Relaxed structures: CoI2O6

In CoI2O6, one O atom in 24 (site 1 of 6) was replaced by N, P or S. All runs used one cell of 36 atoms, in which the atoms and the lattice relaxed.

CoI2O6 (P21), spin-polarized, relaxed in r2SCAN:
{"group": "P2_1", "cell": {"a": 5.504, "b": 5.095, "c": 9.444, "beta": 90.24}, "sites": [["Co", "2a", 0.2333, 0.0013, 0.246], ["I", "2a", 0.2612, 0.4351, 0.5678], ["I", "2a", 0.2677, 0.9132, 0.901], ["O", "2a", 0.0164, 0.7692, 0.3759], ["O", "2a", 0.088, 0.7158, 0.7773], ["O", "2a", 0.1491, 0.7877, 0.0678], ["O", "2a", 0.3383, 0.2204, 0.4199], ["O", "2a", 0.4491, 0.226, 0.1048], ["O", "2a", 0.4663, 0.2829, 0.6965]]}

CoI2O6 (P21), spin-polarized, relaxed in PBEsol:
{"group": "P2_1", "cell": {"a": 5.42, "b": 5.011, "c": 9.294, "beta": 90.2}, "sites": [["Co", "2a", 0.2328, 0.0013, 0.2464], ["I", "2a", 0.2617, 0.4425, 0.5677], ["I", "2a", 0.268, 0.9197, 0.9014], ["O", "2a", 0.0242, 0.7655, 0.3795], ["O", "2a", 0.0868, 0.715, 0.7707], ["O", "2a", 0.1393, 0.7858, 0.0706], ["O", "2a", 0.35, 0.2184, 0.4164], ["O", "2a", 0.4405, 0.2229, 0.1013], ["O", "2a", 0.4653, 0.2805, 0.7025]]}

CoI2O6 (P21), spin-polarized, relaxed in PBE0:
{"group": "P2_1", "cell": {"a": 5.52, "b": 5.268, "c": 9.398, "beta": 90.22}, "sites": [["Co", "2a", 0.2318, 0.0026, 0.2467], ["I", "2a", 0.2631, 0.4322, 0.5658], ["I", "2a", 0.272, 0.9005, 0.9002], ["O", "2a", 0.0144, 0.7789, 0.3793], ["O", "2a", 0.0948, 0.7125, 0.7767], ["O", "2a", 0.1473, 0.7919, 0.0664], ["O", "2a", 0.3408, 0.2246, 0.4196], ["O", "2a", 0.4506, 0.2178, 0.1005], ["O", "2a", 0.4649, 0.2906, 0.6953]]}

N substituting for O (site 1 of 6) in CoI2O6 (P21), 1 in 24, spin-polarized, relaxed in r2SCAN:
36
Lattice="-5.5138 5.1325 -0.0062 5.4937 5.1107 0.0037 0.0366 -5.1196 -9.3828" pbc="T T T"
O 0.864 -3.689 -8.726
O 0.84 1.485 -8.747
I -1.417 -0.447 -8.457
O 2.454 -1.458 -8.352
O -2.96 -1.426 -8.404
I 4 -0.483 -8.436
O -0.4 -1.427 -7.299
O -0.496 3.643 -7.305
Co 1.307 2.573 -7.075
Co -4.27 2.449 -6.952
O 2.923 1.437 -6.513
O -2.55 1.479 -6.534
O 0.1 1.401 -5.857
N 0.16 6.492 -5.895
O -3.589 3.735 -5.483
O 1.852 3.743 -5.501
I 4.081 2.218 -5.31
I -1.414 2.266 -5.318
I 1.46 -0.319 -4.071
I 1.438 4.821 -4.091
O -1.85 1.175 -3.922
O -1.892 6.271 -3.895
O -0.077 -1.167 -3.562
O -0.095 3.976 -3.558
O -2.944 4.019 -2.863
O 2.555 4.016 -2.878
Co -1.29 0 -2.323
Co -1.283 5.139 -2.321
O 0.495 1.085 -2.08
O 0.476 6.254 -2.108
O -2.473 6.262 -0.967
O 3.018 6.266 -0.983
I 1.485 2.087 -0.911
I 1.473 7.24 -0.938
O -0.796 4.048 -0.655
O 4.617 4.011 -0.637

N substituting for O (site 1 of 6) in CoI2O6 (P21), 1 in 24, spin-polarized, relaxed in PBEsol:
36
Lattice="-5.4422 5.0235 0.0045 5.4465 5.028 -0.0076 0.0426 -5.023 -9.1934" pbc="T T T"
O 0.814 -3.593 -8.551
O 0.795 1.463 -8.544
O -2.981 -1.42 -8.27
O 2.433 -1.404 -8.258
I -1.415 -0.41 -8.271
I 3.988 -0.406 -8.287
O -0.435 -1.43 -7.072
O -0.465 3.562 -7.11
Co 1.311 2.521 -6.918
Co -4.212 2.378 -6.793
O -2.484 1.404 -6.425
O 2.877 1.375 -6.424
O 0.169 1.366 -5.689
N 0.213 6.284 -5.713
O 1.91 3.694 -5.46
O -3.487 3.606 -5.38
I 4.071 2.176 -5.206
I -1.38 2.266 -5.202
I 1.458 -0.274 -3.987
I 1.442 4.8 -4.043
O -1.858 1.167 -3.772
O -1.932 6.118 -3.752
O -0.105 -1.162 -3.511
O -0.103 3.899 -3.522
O 2.556 3.931 -2.8
O -2.898 3.91 -2.735
Co -1.264 -0.012 -2.302
Co -1.248 5.031 -2.275
O 0.513 1.074 -2.125
O 0.472 6.136 -2.125
I 1.485 2.112 -0.913
O -2.385 6.142 -0.912
O 3.029 6.136 -0.94
I 1.468 7.145 -0.922
O -0.735 3.97 -0.655
O 4.671 3.977 -0.676

N substituting for O (site 1 of 6) in CoI2O6 (P21), 1 in 24, spin-polarized, relaxed in HSE06:
36
Lattice="-5.5228 5.3312 -0.0176 5.5032 5.309 0.0127 0.0189 -5.3159 -9.3393" pbc="T T T"
O 0.832 -3.804 -8.685
O 0.811 1.573 -8.716
O -2.983 -1.522 -8.427
I 3.95 -0.584 -8.377
I -1.467 -0.536 -8.416
O 2.436 -1.581 -8.347
O -0.466 -1.506 -7.262
O -0.556 3.779 -7.254
Co 1.287 2.693 -7.038
Co 1.229 -2.753 -6.912
O -2.563 1.591 -6.487
O 2.959 1.564 -6.485
O 0.084 1.522 -5.792
N 0.161 6.824 -5.837
O -3.596 3.932 -5.493
O 1.869 3.923 -5.485
I -1.441 2.338 -5.267
I 4.067 2.311 -5.252
I 1.468 -0.344 -4.074
I 1.449 4.987 -4.089
O -1.871 1.237 -3.9
O -1.907 6.53 -3.898
O -0.068 -1.163 -3.579
O -0.088 4.179 -3.58
O -2.954 4.218 -2.882
O 2.552 4.204 -2.88
Co -1.289 -0.001 -2.314
Co -1.28 5.343 -2.322
O 0.527 1.093 -2.063
O 0.512 6.471 -2.102
I 1.506 2.085 -0.907
O -2.489 6.448 -0.925
O 3.011 6.444 -0.927
I 1.502 7.439 -0.94
O -0.786 4.229 -0.642
O 4.622 4.176 -0.606

N substituting for O (site 1 of 6) in CoI2O6 (P21), 1 in 24, spin-polarized, relaxed in PBE0:
36
Lattice="-5.5207 5.3174 -0.0183 5.5008 5.2951 0.0144 0.0169 -5.3029 -9.3434" pbc="T T T"
O 0.829 -3.798 -8.688
O 0.809 1.565 -8.72
O -2.984 -1.516 -8.429
I 3.949 -0.579 -8.379
I -1.467 -0.531 -8.421
O 2.434 -1.576 -8.347
O -0.467 -1.501 -7.267
O -0.556 3.769 -7.258
Co 1.287 2.683 -7.041
Co 1.228 -2.745 -6.916
O -2.563 1.583 -6.488
O 2.959 1.555 -6.487
O 0.083 1.514 -5.796
N 0.16 6.801 -5.841
O -3.596 3.924 -5.496
O 1.866 3.909 -5.485
I -1.44 2.331 -5.27
I 4.066 2.306 -5.255
I 1.466 -0.341 -4.074
I 1.447 4.973 -4.089
O -1.869 1.231 -3.902
O -1.907 6.518 -3.899
O -0.069 -1.164 -3.58
O -0.09 4.165 -3.58
O -2.954 4.204 -2.885
O 2.548 4.189 -2.879
Co -1.29 -0.003 -2.314
Co -1.282 5.33 -2.323
O 0.525 1.091 -2.062
O 0.51 6.455 -2.101
I 1.503 2.084 -0.906
O -2.488 6.435 -0.928
O 3.008 6.43 -0.929
I 1.498 7.424 -0.939
O -0.787 4.216 -0.642
O 4.62 4.163 -0.604

P substituting for O (site 1 of 6) in CoI2O6 (P21), 1 in 24, spin-polarized, relaxed in r2SCAN:
36
Lattice="-5.6066 5.2214 0.0067 5.5412 5.1541 -0.081 0.1419 -5.123 -9.4053" pbc="T T T"
O 1.049 -3.585 -8.85
O 0.971 1.593 -8.797
O 2.582 -1.315 -8.516
I -1.341 -0.381 -8.465
I 4.172 -0.405 -8.536
O -2.892 -1.339 -8.341
O -0.509 3.679 -7.421
O -0.312 -1.398 -7.341
Co 1.442 -2.466 -7.193
Co 1.32 2.67 -7.104
O -2.541 1.591 -6.612
O 2.873 1.522 -6.53
P 0.283 6.254 -6.205
O 0.099 1.464 -5.92
O -3.691 3.707 -5.47
O 1.838 3.782 -5.454
I -1.414 2.298 -5.346
I 4.06 2.291 -5.32
I 1.491 -0.349 -4.113
O -1.822 1.157 -3.982
I 1.496 4.863 -4.011
O -2.007 6.408 -3.888
O -0.036 -1.181 -3.552
O -0.078 4.068 -3.495
O 2.671 3.964 -2.875
O -2.976 4.119 -2.9
Co -1.252 -0.005 -2.325
Co -1.32 5.263 -2.34
O 0.551 1.094 -2.172
O 0.445 6.384 -2.109
O 3.026 6.329 -1.072
I 1.554 2.142 -1.046
O -2.505 6.398 -1.023
I 1.502 7.335 -0.967
O -0.879 4.137 -0.666
O 4.729 4.121 -0.706

P substituting for O (site 1 of 6) in CoI2O6 (P21), 1 in 24, spin-polarized, relaxed in PBEsol:
36
Lattice="-5.5574 5.1439 0.0037 5.4898 5.0747 -0.0786 0.1397 -5.043 -9.1206" pbc="T T T"
O 0.963 -3.524 -8.562
O 0.882 1.584 -8.51
O 2.516 -1.373 -8.268
O -2.928 -1.359 -8.156
I -1.358 -0.358 -8.201
I 4.105 -0.368 -8.214
O -0.547 3.545 -7.112
Co 1.43 -2.482 -6.96
O -0.36 -1.415 -7.035
Co 1.277 2.605 -6.871
O -2.51 1.492 -6.435
O 2.806 1.48 -6.335
P 0.278 6.18 -6.115
O 0.138 1.4 -5.672
O -3.564 3.622 -5.359
O 1.861 3.778 -5.41
I -1.409 2.292 -5.172
I 4.019 2.332 -5.156
I 1.501 -0.308 -4.003
I 1.472 4.883 -3.946
O -1.87 1.147 -3.767
O -2.003 6.317 -3.704
O -0.059 -1.174 -3.478
O -0.121 4.031 -3.457
O 2.644 3.932 -2.776
O -2.935 4.041 -2.764
Co -1.232 -0.005 -2.255
Co -1.287 5.193 -2.294
O 0.576 1.071 -2.186
O 0.473 6.27 -2.132
I 1.574 2.151 -1.02
O 3.049 6.235 -0.979
O -2.432 6.279 -0.935
I 1.51 7.267 -0.945
O -0.807 4.084 -0.683
O 4.75 4.106 -0.677

S substituting for O (site 1 of 6) in CoI2O6 (P21), 1 in 24, spin-polarized, relaxed in r2SCAN:
36
Lattice="-5.5895 5.2286 0.0005 5.5746 5.2138 -0.0581 0.0924 -5.1703 -9.4335" pbc="T T T"
O 0.938 -3.581 -8.87
O 0.978 1.57 -8.809
O 2.584 -1.358 -8.581
I 4.172 -0.451 -8.57
I -1.422 -0.414 -8.487
O -2.985 -1.361 -8.385
O -0.485 3.657 -7.47
O -0.407 -1.418 -7.344
Co 1.418 -2.438 -7.221
Co 1.319 2.703 -7.127
O -2.501 1.603 -6.648
O 2.88 1.581 -6.541
S 0.209 6.314 -6.089
O 0.139 1.486 -5.908
O -3.62 3.822 -5.538
I -1.405 2.284 -5.365
O 1.885 3.798 -5.422
I 4.032 2.318 -5.318
I 1.493 -0.344 -4.127
O -1.832 1.124 -4.015
I 1.52 4.866 -3.971
O 3.601 1.263 -3.873
O -0.033 -1.198 -3.589
O -0.038 4.056 -3.455
O -2.952 4.128 -2.922
O 2.707 4.032 -2.842
Co -1.235 0.005 -2.346
Co -1.314 5.266 -2.328
O 0.529 1.098 -2.169
O 0.481 6.37 -2.086
O 3.073 6.371 -1.06
I 1.525 2.137 -1.033
O -2.52 6.392 -1.013
I 1.533 7.351 -0.959
O -0.891 4.145 -0.653
O 4.781 4.158 -0.72

S substituting for O (site 1 of 6) in CoI2O6 (P21), 1 in 24, spin-polarized, relaxed in PBEsol:
36
Lattice="-5.5203 5.1381 0.0081 5.4895 5.1064 -0.0648 0.1121 -5.0723 -9.2576" pbc="T T T"
O 0.901 -3.521 -8.686
O 0.916 1.529 -8.626
O 2.525 -1.366 -8.445
I 4.115 -0.409 -8.406
O -2.983 -1.346 -8.272
I -1.391 -0.376 -8.324
O -0.473 3.575 -7.264
Co 1.384 -2.469 -7.076
O -0.409 -1.427 -7.137
Co 1.297 2.651 -6.997
O -2.462 1.52 -6.553
O 2.848 1.56 -6.491
S 0.212 6.186 -5.996
O 0.181 1.434 -5.754
O -3.522 3.73 -5.47
O 1.901 3.732 -5.378
I -1.384 2.28 -5.264
I 3.963 2.331 -5.211
I 1.486 -0.313 -4.056
O -1.856 1.125 -3.876
I 1.491 4.825 -3.907
O 3.512 1.206 -3.768
O -0.068 -1.193 -3.545
O -0.088 3.969 -3.434
O 2.672 3.941 -2.757
O -2.917 4.03 -2.806
Co -1.201 0.015 -2.301
Co -1.295 5.173 -2.288
O 0.542 1.076 -2.201
O 0.478 6.24 -2.111
I 1.53 2.141 -1.02
O 3.077 6.239 -0.996
O -2.428 6.276 -0.954
I 1.517 7.248 -0.936
O -0.826 4.066 -0.661
O 4.773 4.091 -0.728

S substituting for O (site 1 of 6) in CoI2O6 (P21), 1 in 24, spin-polarized, relaxed in HSE06:
36
Lattice="-5.6049 5.4203 -0.0077 5.6045 5.4207 -0.0656 0.0852 -5.3531 -9.3786" pbc="T T T"
O 0.949 -3.66 -8.846
O 0.963 1.679 -8.776
O 2.613 -1.438 -8.57
I 4.163 -0.506 -8.506
O -2.989 -1.476 -8.39
I -1.466 -0.5 -8.438
O -0.508 3.836 -7.405
O -0.448 -1.48 -7.308
Co 1.418 -2.491 -7.192
Co 1.306 2.829 -7.083
O -2.51 1.715 -6.601
O 2.878 1.682 -6.487
S 0.208 6.605 -6.08
O 0.12 1.617 -5.841
O -3.64 3.989 -5.516
O 1.92 3.987 -5.415
I -1.434 2.363 -5.31
I 4.05 2.372 -5.288
I 1.502 -0.357 -4.125
O -1.86 1.196 -3.989
I 1.548 5.041 -3.985
O 3.613 1.33 -3.862
O -0.025 -1.17 -3.593
O -0.007 4.26 -3.476
O -2.964 4.337 -2.932
O 2.716 4.248 -2.844
Co -1.233 0.017 -2.332
Co -1.296 5.46 -2.33
O 0.571 1.129 -2.161
O 0.538 6.58 -2.087
I 1.581 2.15 -1.051
O -2.521 6.571 -0.986
O 3.086 6.575 -1.009
I 1.57 7.561 -0.97
O 4.815 4.357 -0.696
O -0.885 4.319 -0.646

S substituting for O (site 1 of 6) in CoI2O6 (P21), 1 in 24, spin-polarized, relaxed in PBE0:
36
Lattice="-5.6046 5.4093 -0.0081 5.601 5.4062 -0.0638 0.0849 -5.3418 -9.3846" pbc="T T T"
O 0.947 -3.655 -8.851
O 0.961 1.669 -8.78
O 2.614 -1.434 -8.573
I 4.165 -0.504 -8.513
O -2.99 -1.468 -8.393
I -1.466 -0.495 -8.444
O -0.509 3.826 -7.412
O -0.449 -1.475 -7.314
Co 1.419 -2.487 -7.196
Co 1.305 2.82 -7.086
O -2.51 1.708 -6.603
O 2.877 1.673 -6.489
S 0.204 6.586 -6.082
O 0.119 1.61 -5.843
O -3.641 3.98 -5.518
O 1.915 3.978 -5.417
I -1.434 2.359 -5.313
I 4.049 2.367 -5.292
I 1.501 -0.356 -4.127
O -1.86 1.194 -3.991
I 1.544 5.027 -3.984
O 3.613 1.325 -3.865
O -0.026 -1.171 -3.597
O -0.01 4.244 -3.476
O -2.967 4.325 -2.935
O 2.712 4.232 -2.845
Co -1.234 0.016 -2.334
Co -1.3 5.447 -2.331
O 0.569 1.126 -2.16
O 0.533 6.566 -2.086
I 1.576 2.149 -1.05
O -2.525 6.561 -0.988
O 3.081 6.56 -1.011
I 1.565 7.545 -0.968
O 4.814 4.341 -0.696
O -0.886 4.309 -0.645
